Relaxed structures: SrRuO3

Films of SrRuO3 with (001) faces were cut to different thicknesses. Each has the bulk's composition, and bare surfaces. The in-plane lattice was held at the bulk's, and all atoms relaxed.

SrRuO3 (Pnma), spin-polarized, relaxed in PBE:
{"group": "Pnma", "cell": {"a": 5.588, "b": 7.928, "c": 5.605}, "sites": [["O", "4c", 0.0067, 0.75, 0.56], ["O", "8d", 0.2168, 0.5308, 0.2168], ["Ru", "4b", 0, 0, 0.5], ["Sr", "4c", 0.0277, 0.25, 0.996]]}

The (001) surface of SrRuO3 (Pnma), 5.6 Å film, spin-polarized, relaxed in PBE:
20
Lattice="5.588 0 0 0 7.9283 0 0 0 18.2342" pbc="T T F"
O 4.011 4.079 6.663
O 4.011 7.813 6.663
Sr 2.838 1.982 7.292
O 5.568 1.982 7.452
Sr 2.734 5.946 7.673
Ru 5.425 0.045 7.847
Ru 5.425 3.919 7.847
O 0.082 5.946 8.016
O 1.717 0.192 8.64
O 1.717 3.773 8.64
O 4.511 0.192 9.594
O 4.511 3.773 9.594
O 2.876 5.946 10.218
Ru 2.631 0.045 10.387
Ru 2.631 3.919 10.387
Sr 5.528 5.946 10.561
O 2.774 1.982 10.782
Sr 0.044 1.982 10.942
O 1.217 4.079 11.571
O 1.217 7.813 11.571

The (001) surface of SrRuO3 (Pnma), 8.4 Å film, spin-polarized, relaxed in PBE:
30
Lattice="5.588 0 0 0 7.9283 0 0 0 21.0369" pbc="T T F"
O 3.929 3.969 6.685
O 3.929 7.923 6.685
O 0.185 1.982 7.46
Sr 2.773 1.982 7.746
Sr 2.709 5.946 7.656
Ru 5.412 0.048 7.771
Ru 5.412 3.916 7.771
O 0.01 5.946 7.758
O 1.603 0.025 8.835
O 1.603 3.939 8.835
O 4.442 0.312 9.451
O 4.442 3.653 9.451
O 3.041 5.946 10.221
Sr 5.53 5.946 10.314
Ru 2.794 0 10.518
Ru 2.794 3.964 10.518
Sr 0.058 1.982 10.723
O 2.547 1.982 10.816
O 1.146 4.276 11.586
O 1.146 7.617 11.586
O 3.985 3.99 12.202
O 3.985 7.903 12.202
O 5.578 1.982 13.279
Ru 0.176 4.012 13.266
Sr 2.815 5.946 13.291
Ru 0.176 7.88 13.266
Sr 2.879 1.982 13.381
O 5.403 5.946 13.577
O 1.659 0.005 14.352
O 1.659 3.959 14.352

The (001) surface of SrRuO3 (Pnma), 11.2 Å film, spin-polarized, relaxed in PBE:
40
Lattice="5.588 0 0 0 7.9283 0 0 0 23.8396" pbc="T T F"
O 3.938 4.024 6.68
O 3.938 7.868 6.68
O 0.12 1.982 7.444
Sr 2.803 1.982 7.641
Sr 2.665 5.946 7.654
Ru 5.413 0.033 7.778
Ru 5.413 3.931 7.778
O 0.058 5.946 7.854
O 1.618 0.132 8.852
O 1.618 3.833 8.852
O 4.466 0.256 9.47
O 4.466 3.708 9.47
O 2.911 5.946 10.128
Ru 2.8 3.979 10.499
Sr 5.499 5.946 10.492
Ru 2.8 7.913 10.499
Sr 0.221 1.982 10.576
O 2.729 1.982 10.785
O 1.201 4.211 11.689
O 1.201 7.682 11.689
O 3.995 4.211 12.151
O 3.995 7.682 12.151
O 5.523 1.982 13.055
Sr 3.015 1.982 13.264
Ru 0.006 3.979 13.34
Sr 2.705 5.946 13.347
Ru 0.006 7.913 13.34
O 0.117 5.946 13.712
O 1.672 0.256 14.369
O 1.672 3.708 14.369
O 4.412 0.132 14.987
O 4.412 3.833 14.987
O 2.852 5.946 15.985
Ru 2.619 0.033 16.062
Ru 2.619 3.931 16.062
Sr 0.009 1.982 16.198
Sr 5.459 5.946 16.185
O 2.914 1.982 16.395
O 1.144 4.024 17.16
O 1.144 7.868 17.16
